Relaxed structures: Ga2Te2ClI

Sheets with different numbers of (001) layers were taken from layered Ga2Te2ClI, stacked as in the bulk. Indices refer to the conventional cell of the ordered crystal (P2/m). Each sheet stands free in vacuum, and its atoms and in-plane lattice relaxed.

A sheet of Ga2Te2ClI (P2/m), 1 layer, relaxed in PBE+D3(BJ) (GPAW):
6
Lattice="5.8396 0 0 0 4.1445 0 0 0 18.4033" pbc="T T F"
I 4.458 2.072 6.351
Te 1.382 0 8.05
Ga 3.01 2.072 8.475
Ga 0.085 0 10.346
Te 4.3 2.072 10.785
Cl 1.511 0 12.046

A sheet of Ga2Te2ClI (P2/m), 2 layers, relaxed in PBE+D3(BJ) (GPAW):
12
Lattice="5.8739 0 0 0 4.1369 0 0 0 25.8636" pbc="T T F"
I 4.49 2.068 6.328
Te 1.398 0 7.995
Ga 3.029 2.068 8.445
Ga 0.061 0 10.268
Te 4.326 2.068 10.754
Cl 1.567 0 11.918
Cl 4.348 0 13.946
Te 1.588 2.068 15.11
Ga 5.854 0 15.595
Ga 2.886 2.068 17.419
Te 4.516 0 17.869
I 1.425 2.068 19.536

A sheet of Ga2Te2ClI (P2/m), 3 layers, relaxed in PBE+D3(BJ) (GPAW):
18
Lattice="5.9199 0 0 0 4.1263 0 0 0 33.6305" pbc="T T F"
I 4.531 2.063 6.289
Te 1.421 0 7.941
Ga 3.058 2.063 8.397
Ga 0.067 0 10.207
Te 4.372 2.063 10.699
Cl 1.577 0 11.852
Cl 4.381 0 13.904
Te 1.585 2.063 15.025
Ga 5.899 0 15.546
Ga 2.921 2.063 17.31
Te 4.539 0 17.814
I 1.377 2.063 19.373
I 4.612 2.063 21.815
Te 1.45 0 23.383
Ga 3.068 2.063 23.876
Ga 0.117 0 25.667
Te 4.413 2.063 26.155
Cl 1.572 0 27.347

A sheet of Ga2Te2ClI (P2/m), 4 layers, relaxed in PBE+D3(BJ) (GPAW):
24
Lattice="5.9136 0 0 0 4.1275 0 0 0 41.0908" pbc="T T F"
I 4.537 2.064 6.238
Te 1.429 0 7.891
Ga 3.065 2.064 8.347
Ga 0.077 0 10.158
Te 4.377 2.064 10.65
Cl 1.586 0 11.804
Cl 4.387 0 13.855
Te 1.595 2.064 14.976
Ga 5.904 0 15.498
Ga 2.929 2.064 17.263
Te 4.546 0 17.767
I 1.385 2.064 19.325
I 4.611 2.064 21.766
Te 1.45 0 23.324
Ga 3.066 2.064 23.828
Ga 0.092 0 25.593
Te 4.401 2.064 26.114
Cl 1.609 0 27.236
Cl 4.409 0 29.287
Te 1.619 2.064 30.441
Ga 0.005 0 30.933
Ga 2.93 2.064 32.744
Te 4.566 0 33.2
I 1.459 2.064 34.853
